Relaxed structures: LiGe2N3

One point defect at a time was put into LiGe2N3: N vacancy (3-fold site); Ge vacancy; Li interstitial. The perfect cell has 36 atoms. Its lattice was held, and the atoms relaxed.

LiGe2N3 (Cmc21), relaxed in r2SCAN:
{"group": "Cmc2_1", "cell": {"a": 9.541, "b": 5.514, "c": 5.046}, "sites": [["Ge", "8b", 0.1635, 0.1668, 0.4918], ["Li", "4a", 0, 0.3421, 0.9966], ["N", "4a", 0, 0.2984, 0.5937], ["N", "8b", 0.1873, 0.1482, 0.1235]]}

A neutral N vacancy (3-fold site) in LiGe2N3 (Cmc21), 36-atom cell, spin-polarized, relaxed in r2SCAN:
35
Lattice="-4.7704 2.7569 -5.0463 4.7704 2.7569 -5.0463 0 -5.5137 -5.0463" pbc="T T T"
N -0.02 1.646 -13.14
N -2.89 -1.991 -10.753
N 3.012 -1.878 -10.723
N -1.796 0.841 -10.715
N 0.116 -1.483 -10.586
N -0.034 3.893 -10.576
Ge -1.513 -0.901 -10.077
Ge 1.682 -0.727 -10.032
Li -0.193 1.991 -9.994
N -2.973 -3.608 -8.246
N 2.989 -3.562 -8.193
N -1.779 -0.848 -8.243
N -2.984 1.915 -8.193
N 1.754 -0.822 -8.134
N 2.99 1.917 -8.136
N -0.016 1.642 -8.003
Li 0 -1.892 -7.569
Ge -3.232 -1.863 -7.542
Ge 3.2 -1.826 -7.525
Ge -1.575 0.854 -7.526
Ge 1.551 0.92 -7.476
Li 0.035 3.662 -7.547
N -1.864 0.653 -5.683
N 1.76 0.837 -5.625
N -0.015 -1.686 -5.53
Li 0.049 -3.657 -5.073
Ge -1.632 -1.107 -4.961
Ge 1.524 -0.924 -4.997
Ge -3.204 1.792 -5.036
Li 0.047 1.931 -5.021
Ge 3.191 1.89 -5.003
N 0.017 1.637 -3.007
Li -0.003 -1.894 -2.5
Ge -1.553 0.921 -2.502
Ge 1.579 0.903 -2.501

A neutral N vacancy (3-fold site) in LiGe2N3 (Cmc21), 36-atom cell, spin-polarized, relaxed in PBEsol:
35
Lattice="-4.7736 2.7586 -5.049 4.7736 2.7586 -5.049 0 -5.5172 -5.049" pbc="T T T"
N -0.015 1.657 -13.143
N -2.903 -1.985 -10.753
N 3.025 -1.87 -10.724
N -1.79 0.847 -10.714
N 0.115 -1.492 -10.603
N -0.035 3.887 -10.592
Ge -1.515 -0.904 -10.081
Ge 1.679 -0.723 -10.043
Li -0.192 1.99 -10.005
N -2.987 -3.618 -8.244
N 3.002 -3.57 -8.193
N -1.771 -0.858 -8.237
N -2.996 1.91 -8.192
N 1.747 -0.827 -8.137
N 3.004 1.913 -8.135
N -0.015 1.652 -8.021
Li -0.001 -1.892 -7.575
Li 0.033 3.667 -7.556
Ge -3.234 -1.869 -7.527
Ge 3.204 -1.826 -7.529
Ge -1.574 0.854 -7.532
Ge 1.551 0.922 -7.481
N -1.853 0.66 -5.68
N 1.749 0.845 -5.622
N -0.016 -1.699 -5.544
Li 0.054 -3.663 -5.071
Ge -1.633 -1.109 -4.965
Ge 1.52 -0.925 -5.001
Ge -3.208 1.793 -5.039
Li 0.043 1.93 -5.027
Ge 3.193 1.892 -5.007
N 0.017 1.65 -3.021
Li -0.002 -1.893 -2.503
Ge -1.551 0.924 -2.504
Ge 1.578 0.906 -2.504

A neutral Ge vacancy in LiGe2N3 (Cmc21), 36-atom cell, spin-polarized, relaxed in r2SCAN:
35
Lattice="-4.7704 2.7569 -5.0463 4.7704 2.7569 -5.0463 0 -5.5137 -5.0463" pbc="T T T"
N -1.579 -0.791 -13.246
N 0.009 1.658 -13.104
N 2.976 -1.95 -10.73
N -1.767 0.829 -10.716
N 1.784 0.818 -10.731
N -0.008 3.825 -10.57
N -3.077 -1.888 -10.528
N 0.001 -1.66 -10.541
Ge -1.571 -0.917 -10.066
Ge 1.561 -0.913 -10.06
Li -0.003 1.875 -10.055
N -3.019 -3.592 -8.196
N -1.745 -0.833 -8.178
N 1.804 -0.819 -8.206
N -3.061 1.803 -8.179
N 2.988 1.915 -8.211
N -0.063 -3.805 -8.001
N 0.011 1.638 -8.013
Ge -3.197 -1.836 -7.551
Li 0.068 -1.785 -7.575
Ge 3.213 -1.841 -7.52
Ge -1.582 0.945 -7.537
Ge 1.564 0.897 -7.517
Li -0.057 3.594 -7.528
N -1.767 0.838 -5.652
N 1.785 0.816 -5.652
N 0.008 -1.623 -5.563
Li 0.041 1.895 -5.205
Li -0.002 -3.609 -5.076
Ge -1.557 -0.922 -5.033
Ge 1.572 -0.922 -4.955
Ge -3.233 1.839 -5.043
Ge 3.218 1.816 -4.986
Li 0.011 -1.833 -2.492
Ge -1.654 0.863 -2.474

A neutral Ge vacancy in LiGe2N3 (Cmc21), 36-atom cell, spin-polarized, relaxed in PBEsol:
35
Lattice="-4.7736 2.7586 -5.049 4.7736 2.7586 -5.049 0 -5.5172 -5.049" pbc="T T T"
N -1.58 -0.808 -13.242
N 0.011 1.677 -13.121
N 2.982 -1.948 -10.728
N -1.753 0.831 -10.722
N 1.773 0.826 -10.737
N -0.009 3.816 -10.581
N -3.096 -1.881 -10.54
N -0.002 -1.677 -10.548
Ge -1.585 -0.93 -10.08
Ge 1.557 -0.914 -10.066
Li 0 1.87 -10.066
N -3.037 -3.603 -8.194
N -1.732 -0.835 -8.178
N 1.8 -0.822 -8.206
N -3.066 1.787 -8.183
N 3.001 1.912 -8.208
N -0.08 -3.773 -8.004
N 0.016 1.649 -8.034
Ge -3.194 -1.838 -7.564
Li 0.076 -1.795 -7.579
Ge 3.215 -1.857 -7.534
Ge -1.569 0.944 -7.537
Ge 1.567 0.9 -7.519
Li -0.054 3.595 -7.532
N 0.008 -1.624 -5.571
N -1.761 0.846 -5.649
N 1.779 0.821 -5.648
Li -0.002 -3.615 -5.12
Ge -3.238 1.856 -5.051
Li 0.043 1.888 -5.149
Ge -1.563 -0.919 -5.033
Ge 1.581 -0.925 -4.966
Ge 3.222 1.819 -4.975
Li -0.001 -1.823 -2.496
Ge -1.641 0.872 -2.477

A neutral Li interstitial in LiGe2N3 (Cmc21), 36-atom cell, relaxed in r2SCAN:
37
Lattice="-4.7704 2.7569 -5.0463 4.7704 2.7569 -5.0463 0 -5.5137 -5.0463" pbc="T T T"
N -1.705 -0.875 -13.161
N 0.075 1.61 -13.074
N -1.695 0.838 -10.665
N -2.949 -1.971 -10.648
N 3.018 -2.006 -10.618
N 1.817 0.782 -10.635
N 0.003 -1.739 -10.482
N 0.037 3.783 -10.514
Ge 1.584 -0.979 -9.995
Ge -1.547 -0.88 -10.038
Li 0.069 1.844 -9.968
Li -0.894 -3.016 -9.152
N -2.855 -3.603 -8.156
N -1.681 -0.889 -8.143
N 1.821 -0.902 -8.138
N -2.931 1.89 -8.127
N 3.091 1.866 -8.13
N 0.051 -3.897 -7.872
N 0.092 1.639 -7.878
Ge -3.151 -1.868 -7.461
Ge 3.293 -1.87 -7.493
Ge 1.676 0.834 -7.511
Ge -1.503 0.864 -7.485
Li 0.062 3.647 -7.543
Li 0.142 -1.888 -7.364
Li 0.202 1.823 -5.763
N -1.689 0.822 -5.592
N 1.861 0.762 -5.636
N 0.064 -1.697 -5.44
Li 0.048 -3.675 -4.994
Ge -3.199 1.783 -4.968
Ge -1.492 -0.954 -4.949
Ge 1.612 -0.948 -4.94
Ge 3.259 1.769 -4.928
Li 0.072 -1.944 -2.462
Ge -1.502 0.818 -2.36
Ge 1.628 0.875 -2.415

A neutral Li interstitial in LiGe2N3 (Cmc21), 36-atom cell, relaxed in PBEsol:
37
Lattice="-4.7736 2.7586 -5.049 4.7736 2.7586 -5.049 0 -5.5172 -5.049" pbc="T T T"
N -1.694 -0.881 -13.161
N 0.076 1.621 -13.092
N -1.685 0.849 -10.666
N -2.963 -1.966 -10.649
N 3.031 -2.001 -10.617
N 1.808 0.789 -10.635
N 0.001 -1.747 -10.495
N 0.036 3.773 -10.532
Ge 1.583 -0.981 -10.002
Ge -1.549 -0.878 -10.046
Li 0.07 1.843 -9.969
Li -0.91 -3.013 -9.156
N -2.864 -3.61 -8.156
N -1.671 -0.897 -8.144
N 1.813 -0.91 -8.138
N -2.943 1.884 -8.126
N 3.105 1.86 -8.13
N 0.052 -3.891 -7.887
N 0.093 1.65 -7.887
Ge -3.155 -1.868 -7.466
Ge 3.299 -1.869 -7.499
Ge 1.677 0.834 -7.517
Ge -1.501 0.865 -7.49
Li 0.066 3.651 -7.541
Li 0.141 -1.888 -7.373
Li 0.202 1.821 -5.756
N -1.683 0.829 -5.59
N 1.856 0.766 -5.635
N 0.064 -1.707 -5.452
Li 0.046 -3.679 -5
Ge -1.492 -0.954 -4.953
Ge -3.205 1.783 -4.972
Ge 1.611 -0.95 -4.943
Ge 3.265 1.768 -4.93
Li 0.073 -1.943 -2.466
Ge -1.5 0.817 -2.361
Ge 1.629 0.876 -2.418
